Monoclinic CaLaAlGaSi2 from first principles

CaLaAlGaSi2 was modelled from CaLaAl2Si2 (P-3m1) by replacing 50% of the Al by Ga in an ordered pattern.

How was it computed?
Structure relaxed by r2SCAN in a DFT program. Relaxed separately: the hybrid HSE06 and PBEsol.

Computing times, on virtual CPUs of a shared Intel Xeon server
Method | k-points | One run
r2SCAN | 7×7×7 | 1.7 min on 2 CPUs
PBEsol | 7×7×7 | 2.5 min on 1 CPU
r2SCAN+SOC | 7×7×7 | 3.6 min on 4 CPUs
HSE06 | 7×7×7 | 2.6 min on 12 CPUs
One run is the wall time to compute the 12-atom cell from scratch, at fixed geometry with those k-points, plus any analysis of its bands, orbitals and charges, which differs between methods.

HSE06 tends to make a metal's bands too wide and its moments too large, so a GGA is often nearer to measurement. The density of states is a broadened average over interpolated bands, and can be 20% or more from the value at the Fermi level itself.

Where are the atoms?
The crystal is monoclinic (C2/m). Its primitive cell in POSCAR format:
CaLaAlGaSi2
1.0
-4.1636 0 0
0 7.2174 -0.0026
2.0818 -3.6057 -8.9552
Ga Al Si Ca La
2 2 4 2 2
Direct
0.869 0.2013 0.738
0.131 0.7987 0.262
0.3755 0.7094 0.7509
0.6245 0.2906 0.2491
0.6144 0.9462 0.2287
0.1195 0.4544 0.2389
0.3856 0.0538 0.7713
0.8805 0.5456 0.7611
0 0 0
0.5 0.5 0
0.7503 0.7512 0.5007
0.2497 0.2488 0.4993

What does the calculation predict?
Property | r2SCAN | HSE06 | PBEsol
Formation energy (eV/atom) | −0.603 | −0.576 | −0.562
Volume per atom (Å³) | 22.43 | 22.34 | 21.63
Bulk modulus (GPa) | n/a | n/a | 68
Density of states within 0.4 eV of E_F (states/eV per atom) | 0.40 | 0.34 | 0.44
Shear modulus (GPa) | n/a | n/a | 51
Debye temperature from elasticity (K) | n/a | n/a | 408

It has no band gap in r2SCAN. It has none in HSE06 either.

What is known of its stability?
At 0 K, r2SCAN finds no imaginary vibration at the zone centre, though the machine-learned potential PET-OMAD-S finds it unstable, with imaginary vibration in a supercell of 24 atoms (down to 28i cm⁻¹).